Relaxed structures: ZrSiO4

In ZrSiO4 at 3 GPa, every Zr atom was replaced by Nb or Hf. Each began in the structure of ZrSiO4, and the atoms and the lattice relaxed at 3 GPa within its symmetry.

NbSiO4 (Cmmm), at 3 GPa, relaxed in PBEsol (GPAW):
{"group": "Cmmm", "cell": {"a": 6.395, "b": 6.513, "c": 2.754}, "sites": [["Nb", "2d", 0, 0, 0.5], ["O", "4h", 0.1848, 0.5, 0.5], ["O", "4i", 0, 0.2293, 0], ["Si", "2b", 0, 0.5, 0]]}

HfSiO4 (Cmmm), at 3 GPa, relaxed in PBEsol (GPAW) (doubtful):
{"group": "Cmmm", "cell": {"a": 6.341, "b": 6.5, "c": 2.947}, "sites": [["Hf", "2d", 0, 0, 0.5], ["O", "4g", 0.2215, 0, 0], ["O", "4j", 0, 0.3213, 0.5], ["Si", "2b", 0, 0.5, 0]]}
